CaLaPb6 (Fm-3m)

CaLaPb6 was derived from LaPb3 (Pm-3m) by replacing 50% of the La by Ca in an ordered pattern.

Structure relaxed by r2SCAN in the program VASP. Relaxed separately: PBEsol (VASP).

Computing times, on virtual CPUs of a shared Intel Xeon server
Method | k-points | One run
r2SCAN (VASP) | 7×7×7 | 3.9 min on 2 CPUs
PBEsol (VASP) | 7×7×7 | 3.4 min on 1 CPU
rSCAN (VASP) | 7×7×7 | 29 min on 1 CPU
r2SCAN-L (VASP) | 7×7×7 | 22 min on 2 CPUs
HSE06 (VASP) | 6×6×6 | 17 min on 16 CPUs
One run is the wall time to compute the 8-atom cell from scratch, at fixed geometry with those k-points, plus any analysis of its bands, orbitals and charges, which differs between methods. HSE06 (VASP) takes its exact exchange from every second k-point along each axis.

r2SCAN: This metal's shear constants change too much with the k-mesh or smearing to give. The thermal expansion is from quasi-harmonic theory to first order, for the perfect crystal. Against 74 measured crystals, r2SCAN's mean coefficient was typically 10% off, and one time in ten 30% or more. PBEsol's was no worse, at 9% and 21%. The phonons were computed in supercells, with k-meshes of their own and a smearing of 0.3 eV. The learned potential's expansion is only a rough guide: typically 10% off PBEsol's, and at times a third or more. A metal's electrons add a small part, which the learned potential leaves out. The heat capacity is that of harmonic phonons and any free electrons at the static lattice, with the work of expansion. Against 65 measured crystals, the heat capacity in r2SCAN or PBEsol was typically 1.5% off, and one time in ten 5% or more.

Property | r2SCAN | PBEsol
Formation energy (eV/atom) | −0.483 | −0.429
Volume per atom (Å³) | 30.05 | 28.93
Mean linear thermal expansion coefficient at 300 K (10⁻⁶/K) | 20.3 | 18.9
Heat capacity at constant pressure at 300 K (J/(K·mol of atoms)) | 26.0 | 25.8

It has no band gap in r2SCAN. It has none in HSE06 either.

At 0 K, r2SCAN finds no imaginary vibration at the zone centre.

The crystal is cubic (Fm-3m). Its primitive cell in JSON:
{"lattice_angstrom": [[4.9354, 0.0, 4.9354], [0.0, 4.9354, 4.9354], [0.0, -4.9354, 4.9354]], "species": ["Ca", "La", "Pb", "Pb", "Pb", "Pb", "Pb", "Pb"], "fractional": [[0.0, 0.0, 0.0], [0.0, 0.5, 0.5], [0.0, 0.5, 0.0], [0.0, 0.0, 0.5], [0.5, 0.0, 0.0], [0.5, 0.5, 0.5], [0.5, 0.0, 0.5], [0.5, 0.5, 0.0]]}